Crystal record: MnRh2Al3 (P4/mmm)

This crystal was derived from MnCo2Al3 (P4/mmm) by replacing Co by Rh.

How was it computed?
The geometry is from PBEsol (our DFT code, 420 eV cutoff) under symmetry constraints. Single-point runs followed with r2SCAN+SOC (VASP). Values from the hybrid HSE06 (our DFT code) follow a separate relaxation.

Computing times, on virtual CPUs of a shared AMD EPYC server
Method | k-points | One run
PBEsol (our DFT code) | 12×12×4 | 33 s on 1 CPU
r2SCAN+SOC (VASP) | 12×12×4 | not given
r2SCAN (our DFT code) | 12×12×4 | 28 s on 1 CPU
HSE06 (our DFT code) | 10×10×3 | 38 s on 4 CPUs
PBEsol+DMFT (w2dynamics) | 18×18×6 | not given
One run is the wall time to compute the 6-atom cell from scratch, at fixed geometry with those k-points, plus any analysis of its bands, orbitals and charges, which differs between methods. DMFT's k-points and times are for primitive cells, which can have fewer atoms, and one run covers its bands and all the iterations of its loop.

The formation energy's elemental references include antiferromagnetic fcc Mn. HSE06 tends to make a metal's bands too wide and its moments too large, so a GGA is often nearer to measurement. The density of states is a broadened average over interpolated bands, and can be 20% or more from the value at the Fermi level itself. The spins were started parallel, and another order may lie lower.

What does the calculation predict?
Property | Method and value
Formation energy (eV/atom) | PBEsol gives −0.798
Spin moment per atom (μB) | PBEsol gives 0.27, HSE06 gives 0.52, r2SCAN+SOC gives 0.41
Volume per atom (Å³) | PBEsol gives 12.87
Bulk modulus (GPa) | PBEsol gives 186
Density of states at E_F (states/eV per atom) | PBEsol gives 0.48, HSE06 gives 0.22, r2SCAN+SOC gives 0.32
Shear modulus (GPa) | PBEsol gives 102

It has no band gap in PBEsol, and the states at the Fermi level are mainly Mn d. It has none in HSE06 either. Dynamical mean-field theory (PBEsol+DMFT in w2dynamics; U = 6 eV and J = 0.76 eV on Mn d; U = 4.5 eV and J = 0.67 eV on Rh d) describes the paramagnet at 600 K. Such results depend on U and J. The paramagnet is a metal whose quasiparticles are damped, so its mass enhancement is rough. It has a mass enhancement of 3.6 and unscreened d moments of up to 1.9 μB.

What is known of its stability?
At 0 K, PBEsol finds no imaginary vibration at the zone centre.

Where are the atoms?
data_MnRh2Al3
_symmetry_space_group_name_H-M 'P4/mmm'
_symmetry_Int_Tables_number 123
_cell_length_a 2.935
_cell_length_b 2.935
_cell_length_c 8.963
_cell_angle_alpha 90
_cell_angle_beta 90
_cell_angle_gamma 90
loop_
_atom_site_label
_atom_site_fract_x
_atom_site_fract_y
_atom_site_fract_z
Al1 0.5 0.5 0.5
Al2 0.5 0.5 0.1633
Mn1 0 0 0
Rh1 0 0 0.3329